Relaxed structures: PdNiGe2

The amount of Ga in PdNiGe2 was varied, by putting it in place of one Ge atom (8-fold site) in cells of 32, 16 and 8 atoms. In each cell the atoms and the lattice relaxed.

PdNiGe2 (P21/m), relaxed in vdW-DF-cx (VASP):
{"group": "P2_1/m", "cell": {"a": 5.565, "b": 3.532, "c": 6.02, "beta": 90.25}, "sites": [["Ge", "2e", 0.2081, 0.75, 0.5819], ["Ge", "2e", 0.3291, 0.25, 0.0889], ["Ni", "2e", 0.4922, 0.25, 0.6896], ["Pd", "2e", 0.0032, 0.75, 0.1926]]}

PdNiGe2 (P21/m), relaxed in r2SCAN+rVV10 (our DFT code):
{"group": "P2_1/m", "cell": {"a": 5.528, "b": 3.502, "c": 6.025, "beta": 90.24}, "sites": [["Ge", "2e", 0.21, 0.75, 0.5799], ["Ge", "2e", 0.3301, 0.25, 0.0854], ["Ni", "2e", 0.4933, 0.25, 0.6922], ["Pd", "2e", 0.0021, 0.75, 0.1949]]}

PdNiGe2 (P21/m), relaxed in HISS (our DFT code):
{"group": "P2_1/m", "cell": {"a": 5.573, "b": 3.445, "c": 6.005, "beta": 90.35}, "sites": [["Ge", "2e", 0.2094, 0.75, 0.5779], ["Ge", "2e", 0.329, 0.25, 0.0851], ["Ni", "2e", 0.4937, 0.25, 0.6905], ["Pd", "2e", 0.0011, 0.75, 0.1949]]}

Ga substituting for Ge (8-fold site) in PdNiGe2 (P21/m), 6.25% Ga, relaxed in r2SCAN (our DFT code):
32
Lattice="-5.5523 0 6.051 5.582 0 6.0785 -5.5672 6.9738 -0.0137" pbc="T T T"
Pd -5.575 6.1 1.174
Ni -2.807 2.628 1.857
Ge 1.202 0.872 2.539
Ge -4.404 4.35 2.556
Ge -1.168 2.61 3.516
Ge -6.735 6.108 3.502
Ni -2.755 0.872 4.169
Ni 2.833 0.872 4.199
Ni -2.743 4.363 4.195
Pd 0.035 0.872 4.861
Pd -5.546 4.354 4.867
Pd 0.021 4.363 4.881
Ge -9.276 6.116 5.543
Ge -3.726 6.107 5.543
Ge -3.708 2.602 5.557
Ge 1.841 2.61 5.557
Ga -1.805 0.872 6.584
Ge 3.757 0.872 6.591
Ge -1.811 4.348 6.568
Ge -7.378 4.369 6.554
Pd -5.56 2.617 7.239
Pd 0.013 2.613 7.247
Pd -5.554 6.104 7.234
Ni -2.816 2.656 7.942
Ni -8.383 6.061 7.928
Ni -2.792 6.09 7.922
Ge 1.19 0.872 8.606
Ge -4.389 4.368 8.621
Ge -6.714 6.101 9.545
Ge -1.147 2.617 9.559
Ni -2.728 4.354 10.26
Pd 0.028 0.872 10.937

Ga substituting for Ge (8-fold site) in PdNiGe2 (P21/m), 6.25% Ga, relaxed in PBEsol (our DFT code):
32
Lattice="-5.5325 0 5.9932 5.5687 0 6.0265 -5.5506 6.9435 -0.0166" pbc="T T T"
Pd -5.569 6.073 1.146
Ni -2.805 2.616 1.856
Ge 1.179 0.868 2.512
Ge -4.402 4.331 2.523
Ge -1.146 2.599 3.491
Ge -6.697 6.081 3.474
Ni -2.735 0.868 4.113
Ni 2.835 0.868 4.144
Ni -2.724 4.341 4.139
Pd 0.048 0.868 4.833
Pd -5.516 4.334 4.835
Pd 0.034 4.345 4.851
Ge -3.693 2.588 5.493
Ge 1.843 2.601 5.495
Ge -9.243 6.091 5.476
Ge -3.707 6.079 5.478
Ga -1.799 0.868 6.536
Ge 3.745 0.868 6.545
Ge -1.805 4.328 6.519
Ge -7.356 4.351 6.503
Pd -5.551 2.606 7.155
Pd 0.009 2.604 7.167
Pd -5.541 6.075 7.15
Ni -2.812 2.64 7.884
Ni -8.363 6.04 7.868
Ni -2.787 6.063 7.866
Ge 1.178 0.868 8.522
Ge -4.384 4.348 8.533
Ge -1.125 2.605 9.478
Ge -6.676 6.074 9.462
Ni -2.706 4.338 10.149
Pd 0.043 0.868 10.853

Ga substituting for Ge (8-fold site) in PdNiGe2 (P21/m), 12.5% Ga, relaxed in r2SCAN (our DFT code):
16
Lattice="-5.586 3.4598 -0.0157 5.586 3.4598 0.0157 -0.017 -3.4598 -6.0802" pbc="T T T"
Ga -1.838 0.865 -5.567
Ge 3.743 0.865 -5.565
Pd -0.021 -0.881 -4.895
Pd -0.021 2.61 -4.895
Ni 2.735 2.543 -4.182
Ni -2.851 2.646 -4.198
Ge -4.386 0.865 -3.536
Ge 1.118 0.865 -3.509
Ge -1.182 2.616 -2.576
Ge 4.404 2.573 -2.56
Ni -2.756 0.865 -1.887
Ni 2.795 0.865 -1.885
Pd -0.012 0.865 -1.197
Pd 0.032 4.325 -1.196
Ge -3.741 2.604 -0.505
Ge 1.845 2.585 -0.489

Ga substituting for Ge (8-fold site) in PdNiGe2 (P21/m), 12.5% Ga, relaxed in PBEsol (our DFT code):
16
Lattice="-5.5777 3.4351 -0.0191 5.5777 3.4351 0.0191 -0.0208 -3.4351 -6.034" pbc="T T T"
Ga -1.841 0.859 -5.517
Ge 3.731 0.859 -5.513
Pd -0.032 -0.878 -4.871
Pd -0.032 2.595 -4.871
Ni -2.857 2.624 -4.153
Ni 2.721 2.529 -4.134
Ge -4.398 0.859 -3.512
Ge 1.103 0.859 -3.487
Ge -1.169 2.599 -2.554
Ge 4.409 2.554 -2.535
Ni -2.745 0.859 -1.89
Ni 2.796 0.859 -1.883
Pd -0.003 0.859 -1.176
Pd 0.041 4.294 -1.171
Ge -3.734 2.587 -0.512
Ge 1.844 2.566 -0.493

Ga substituting for Ge (8-fold site) in PdNiGe2 (P21/m), 25% Ga, relaxed in r2SCAN (our DFT code):
8
Lattice="0 -3.3899 0 -5.6259 0 -0.0177 -0.0191 0 -6.1359" pbc="T T T"
Ga -1.843 -2.542 -5.644
Pd -0.019 -0.847 -4.938
Ni -2.886 -0.847 -4.221
Ge -4.466 -2.542 -3.548
Ge -1.193 -0.847 -2.624
Ni -2.802 -2.542 -1.926
Pd -5.612 -2.542 -1.234
Ge -3.76 -0.847 -0.48

Ga substituting for Ge (8-fold site) in PdNiGe2 (P21/m), 25% Ga, relaxed in PBEsol (our DFT code):
8
Lattice="0 -3.3616 0 -5.6218 0 -0.0215 -0.0233 0 -6.0933" pbc="T T T"
Ga -1.847 -2.521 -5.601
Pd -0.028 -0.84 -4.917
Ni -2.892 -0.84 -4.182
Ge -4.478 -2.521 -3.525
Ge -1.183 -0.84 -2.605
Ni -2.795 -2.521 -1.928
Pd -5.599 -2.521 -1.216
Ge -3.757 -0.84 -0.485

Ga substituting for Ge (8-fold site) in PdNiGe2 (P21/m), 25% Ga, relaxed in vdW-DF-cx (VASP):
8
Lattice="0 -3.3758 0 -5.6628 0 -0.0209 -0.0228 0 -6.1265" pbc="T T T"
Ga -1.854 -2.532 -5.629
Pd -0.034 -0.844 -4.947
Ni -2.907 -0.844 -4.213
Ge -4.507 -2.532 -3.544
Ge -1.192 -0.844 -2.619
Ni -2.815 -2.532 -1.936
Pd -5.645 -2.532 -1.215
Ge -3.788 -0.844 -0.487

Ga substituting for Ge (8-fold site) in PdNiGe2 (P21/m), 25% Ga, relaxed in r2SCAN+rVV10 (our DFT code):
8
Lattice="0 -3.3733 0 -5.6102 0 -0.0184 -0.0198 0 -6.1133" pbc="T T T"
Ga -1.842 -2.53 -5.624
Pd -0.022 -0.843 -4.924
Ni -2.88 -0.843 -4.202
Ge -4.459 -2.53 -3.533
Ge -1.185 -0.843 -2.616
Ni -2.792 -2.53 -1.923
Pd -5.593 -2.53 -1.226
Ge -3.746 -0.843 -0.478

Ga substituting for Ge (8-fold site) in PdNiGe2 (P21/m), 25% Ga, relaxed in HISS (our DFT code):
8
Lattice="0 -3.2962 0 -5.6517 0 -0.0218 -0.0236 0 -6.149" pbc="T T T"
Ga -1.849 -2.472 -5.67
Pd -5.662 -0.824 -4.972
Ni -2.904 -0.824 -4.222
Ge -4.492 -2.472 -3.53
Ge -1.2 -0.824 -2.661
Ni -2.82 -2.472 -1.934
Pd -5.64 -2.472 -1.246
Ge -3.785 -0.824 -0.472
